Relaxed structures: LuNi5

Biaxial strain was applied to LuNi5 in the (11-20) plane. Positive strain is tensile. The atoms and the rest of the lattice relaxed, so that the only stress is the imposed one.

LuNi5 (P6/mmm), spin-polarized, relaxed in PBEsol (VASP):
{"group": "P6/mmm", "cell": {"a": 4.76, "c": 3.898}, "sites": [["Lu", "1a", 0, 0, 0], ["Ni", "2c", "1/3", "2/3", 0], ["Ni", "3g", 0, 0.5, 0.5]]}

LuNi5 (P6/mmm), -2.4% biaxial strain in the (11-20) plane, spin-polarized, relaxed in PBEsol (VASP):
{"group": "Cmmm", "cell": {"a": 4.864, "b": 8.047, "c": 3.804}, "sites": [["Lu", "2a", 0, 0, 0], ["Ni", "2c", 0, 0.5, 0.5], ["Ni", "4f", 0.25, 0.25, 0.5], ["Ni", "4i", 0, 0.3342, 0]]}

LuNi5 (P6/mmm), -1.2% biaxial strain in the (11-20) plane, spin-polarized, relaxed in PBEsol (VASP):
{"group": "Cmmm", "cell": {"a": 4.81, "b": 8.146, "c": 3.851}, "sites": [["Lu", "2a", 0, 0, 0], ["Ni", "2c", 0, 0.5, 0.5], ["Ni", "4f", 0.25, 0.25, 0.5], ["Ni", "4i", 0, 0.3339, 0]]}

LuNi5 (P6/mmm), +1.2% biaxial strain in the (11-20) plane, spin-polarized, relaxed in PBEsol (VASP):
{"group": "Cmmm", "cell": {"a": 4.715, "b": 8.344, "c": 3.944}, "sites": [["Lu", "2a", 0, 0, 0], ["Ni", "2c", 0, 0.5, 0.5], ["Ni", "4f", 0.25, 0.25, 0.5], ["Ni", "4i", 0, 0.3326, 0]]}

LuNi5 (P6/mmm), +2.4% biaxial strain in the (11-20) plane, spin-polarized, relaxed in PBEsol (VASP):
{"group": "Cmmm", "cell": {"a": 4.673, "b": 8.443, "c": 3.991}, "sites": [["Lu", "2a", 0, 0, 0], ["Ni", "2c", 0, 0.5, 0.5], ["Ni", "4f", 0.25, 0.25, 0.5], ["Ni", "4i", 0, 0.3316, 0]]}

LuNi5 (P6/mmm), +2.4% biaxial strain in the (11-20) plane, other dimensions held, spin-polarized, relaxed in PBEsol (VASP):
{"group": "Cmmm", "cell": {"a": 4.76, "b": 8.443, "c": 3.991}, "sites": [["Lu", "2a", 0, 0, 0], ["Ni", "2c", 0, 0.5, 0.5], ["Ni", "4f", 0.25, 0.25, 0.5], ["Ni", "4i", 0, 0.3324, 0]]}
